Relaxed structures: Si5C3

In Si5C3, every Si atom was replaced by Ge or Sn. Each began in the structure of Si5C3, and the atoms and the lattice relaxed within its symmetry.

Ge5C3 (P-43m), held on the lattice of Si5C3, relaxed in PBEsol (VASP):
{"group": "P-43m", "cell": {"a": 4.64}, "sites": [["C", "3d", 0, 0, 0.5], ["Ge", "1b", 0.5, 0.5, 0.5], ["Ge", "4e", 0.2289, 0.2289, 0.2289]]}
